Computed properties of NaLi7F8 (Fm-3m)

This crystal was derived from LiCl (Fm-3m) by replacing Cl by F, then replacing 12.5% of the Li by Na in an ordered pattern.

Structure relaxed by PBEsol in the program ABINIT. Also run on that structure: the hybrid HSE06@PBE (GPAW) and mBJ (VASP). Relaxed separately: the machine-learned potential SevenNet-0+D3(BJ).

Computing times, on virtual CPUs of a shared server
Method | k-points | One run
PBEsol (ABINIT) | 6×6×6 | 2.1 min on 8 CPUs
mBJ (VASP) | 6×6×6 | not given
HSE06@PBE (GPAW) | 3×3×3 | not given
SevenNet-0+D3(BJ) | n/a | under 1 s on 1 CPU
One run is the wall time to compute the 16-atom cell from scratch, at fixed geometry with those k-points, plus any analysis of its bands, orbitals and charges, which differs between methods.

The crystal is cubic (Fm-3m). Its primitive cell in extended XYZ format, in Å:
16
Lattice="0 4.1001 4.1001 4.1001 0 4.1001 4.1001 4.1001 0" pbc="T T T"
Na 0 0 0
Li 2.05 2.05 0
Li 2.05 0 2.05
Li 4.1 2.05 2.05
Li 0 2.05 2.05
Li 2.05 4.1 2.05
Li 2.05 2.05 4.1
Li 4.1 4.1 4.1
F 2.05 2.05 2.05
F 4.1 4.1 2.134
F 4.1 2.134 4.1
F 6.066 4.1 4.1
F 2.134 4.1 4.1
F 4.1 6.066 4.1
F 4.1 4.1 6.066
F 6.15 6.15 6.15

Na has 6 F at 2.13 Å; Li has 6 F at 1.97 to 2.05 Å.

Band gap (eV): PBEsol gives 8.43, HSE06@PBE gives 10.73, mBJ gives 11.86
Formation energy (eV/atom): PBEsol gives −2.935, SevenNet-0+D3(BJ) gives −2.955
Volume per atom (Å³): PBEsol gives 8.62, SevenNet-0+D3(BJ) gives 8.61
Bulk modulus (GPa): SevenNet-0+D3(BJ) gives 61
Harmonic-mean electron mass (m_e): mBJ gives 0.843

In PBEsol the gap is direct in this ordered cell; the valence edge is mainly F p; the conduction edge is mainly F s and Li s.

At 0 K, SevenNet-0+D3(BJ) finds no imaginary vibration at the zone centre. Its PBEsol energy of mixing from LiF and NaF in the Fm-3m structure is +32 meV/atom.